Relaxed structures: TaNbN2

Films of TaNbN2 with (10-10) faces were cut to different thicknesses. Each has the bulk's composition, and bare surfaces. Indices refer to the conventional cell of the ordered crystal (P-62m). On the hexagonal axes of the simpler crystal in which Nb and Ta aren't told apart, (10-10) is of the type {11-20}. The in-plane lattice was held at the bulk's, and all atoms relaxed.

The (10-10) surface of TaNbN2 (P-62m), 5.9 Å film, relaxed in r2SCAN:
16
Lattice="5.0996 0 0 0 5.762 0 0 0 17.3938" pbc="T T F"
Ta 2.389 0 6.633
Nb 2.461 2.881 6.551
N 0.965 1.446 6.651
N 0.965 4.316 6.651
Nb 5.072 0 7.927
N 3.412 1.461 7.91
Ta 0.023 2.881 7.932
N 3.412 4.301 7.91
Nb 2.522 0 9.467
N 0.863 1.461 9.484
Ta 2.573 2.881 9.462
N 0.863 4.301 9.484
N 3.515 1.446 10.743
N 3.515 4.316 10.743
Ta 4.938 0 10.761
Nb 5.01 2.881 10.842

The (10-10) surface of TaNbN2 (P-62m), 5.9 Å film, relaxed in PBEsol:
16
Lattice="5.0735 0 0 0 5.7297 0 0 0 17.3938" pbc="T T F"
Ta 2.395 0 6.635
Nb 2.445 2.865 6.572
N 0.962 1.436 6.663
N 0.962 4.294 6.663
Nb 5.052 0 7.932
N 3.386 1.449 7.928
Ta 0.014 2.865 7.934
N 3.386 4.28 7.928
Nb 2.515 0 9.462
N 0.85 1.449 9.466
Ta 2.551 2.865 9.46
N 0.85 4.28 9.466
N 3.499 1.436 10.731
N 3.499 4.294 10.731
Ta 4.932 0 10.759
Nb 4.981 2.865 10.822

The (10-10) surface of TaNbN2 (P-62m), 10.3 Å film, relaxed in r2SCAN:
28
Lattice="5.0996 0 0 0 5.762 0 0 0 21.7875" pbc="T T F"
Nb 2.468 2.881 6.534
Ta 2.411 0 6.596
N 0.975 1.442 6.632
N 0.975 4.32 6.632
Nb 5.09 0 7.924
N 3.416 1.452 7.927
Ta 0.017 2.881 7.918
N 3.416 4.31 7.927
Nb 2.538 0 9.424
N 0.833 1.448 9.43
Ta 2.55 2.881 9.417
N 0.833 4.314 9.43
Ta 5.081 0 10.894
N 3.392 1.447 10.894
Nb 5.087 2.881 10.894
N 3.392 4.315 10.894
Nb 2.538 0 12.363
N 0.833 1.448 12.357
Ta 2.55 2.881 12.371
N 0.833 4.314 12.357
Nb 5.09 0 13.864
N 3.416 1.452 13.86
Ta 0.017 2.881 13.87
N 3.416 4.31 13.86
Ta 2.411 0 15.192
N 0.975 1.442 15.156
N 0.975 4.32 15.156
Nb 2.468 2.881 15.254

The (10-10) surface of TaNbN2 (P-62m), 10.3 Å film, relaxed in PBEsol:
28
Lattice="5.0735 0 0 0 5.7297 0 0 0 21.7875" pbc="T T F"
Ta 2.416 0 6.616
Nb 2.457 2.865 6.567
N 0.975 1.433 6.658
N 0.975 4.297 6.658
Nb 5.065 0 7.937
Ta 0.014 2.865 7.932
N 3.392 1.445 7.955
N 3.392 4.285 7.955
Nb 2.523 0 9.431
N 0.827 1.437 9.437
Ta 2.532 2.865 9.426
N 0.827 4.292 9.437
Ta 5.054 0 10.894
N 3.372 1.437 10.894
Nb 5.058 2.865 10.894
N 3.372 4.292 10.894
Nb 2.523 0 12.356
N 0.827 1.437 12.35
Ta 2.532 2.865 12.361
N 0.827 4.292 12.35
N 3.392 1.445 13.832
N 3.392 4.285 13.832
Nb 5.065 0 13.851
Ta 0.014 2.865 13.855
N 0.975 1.433 15.129
N 0.975 4.297 15.129
Ta 2.416 0 15.172
Nb 2.457 2.865 15.22

The (10-10) surface of TaNbN2 (P-62m), 14.6 Å film, relaxed in r2SCAN:
40
Lattice="5.0996 0 0 0 5.762 0 0 0 26.1813" pbc="T T F"
Nb 2.471 2.881 6.523
Ta 2.414 0 6.585
N 0.978 1.442 6.621
N 0.978 4.32 6.621
Nb 5.094 0 7.912
N 3.419 1.452 7.916
Ta 0.02 2.881 7.907
N 3.419 4.31 7.916
Nb 2.541 0 9.415
N 0.835 1.447 9.416
Ta 2.553 2.881 9.407
N 0.835 4.315 9.416
Ta 5.088 0 10.878
N 3.393 1.446 10.882
Nb 5.091 2.881 10.879
N 3.393 4.316 10.882
Nb 2.542 0 12.356
N 0.844 1.445 12.352
Ta 2.543 2.881 12.357
N 0.844 4.317 12.352
Nb 5.092 0 13.825
N 3.394 1.445 13.83
Ta 5.093 2.881 13.825
N 3.394 4.317 13.83
Ta 2.538 0 15.303
N 0.843 1.446 15.299
Nb 2.541 2.881 15.303
N 0.843 4.316 15.299
Nb 5.091 0 16.766
N 3.385 1.447 16.765
Ta 0.003 2.881 16.774
N 3.385 4.315 16.765
Nb 2.544 0 18.27
N 0.87 1.452 18.265
Ta 2.569 2.881 18.274
N 0.87 4.31 18.265
Ta 4.964 0 19.597
N 3.528 1.442 19.56
N 3.528 4.32 19.56
Nb 5.021 2.881 19.658

The (10-10) surface of TaNbN2 (P-62m), 14.6 Å film, relaxed in PBEsol:
40
Lattice="5.0735 0 0 0 5.7297 0 0 0 26.1813" pbc="T T F"
Ta 2.42 0 6.617
Nb 2.46 2.865 6.568
N 0.979 1.433 6.659
N 0.979 4.297 6.659
Nb 5.069 0 7.936
Ta 0.017 2.865 7.933
N 3.397 1.445 7.956
N 3.397 4.285 7.956
Nb 2.527 0 9.434
N 0.829 1.436 9.435
Ta 2.535 2.865 9.429
N 0.829 4.293 9.435
Ta 5.061 0 10.889
N 3.374 1.437 10.895
Nb 5.063 2.865 10.891
N 3.374 4.293 10.895
Nb 2.528 0 12.36
N 0.839 1.436 12.355
Ta 2.528 2.865 12.361
N 0.839 4.294 12.355
Nb 5.064 0 13.821
N 3.375 1.436 13.826
Ta 5.065 2.865 13.82
N 3.375 4.294 13.826
Ta 2.524 0 15.292
N 0.838 1.437 15.286
Nb 2.526 2.865 15.291
N 0.838 4.293 15.286
Nb 5.064 0 16.748
N 3.366 1.436 16.746
N 3.366 4.293 16.746
Ta 5.072 2.865 16.753
Nb 2.532 0 18.245
N 0.86 1.445 18.225
Ta 2.554 2.865 18.249
N 0.86 4.285 18.225
N 3.516 1.433 19.522
N 3.516 4.297 19.522
Ta 4.957 0 19.565
Nb 4.997 2.865 19.613
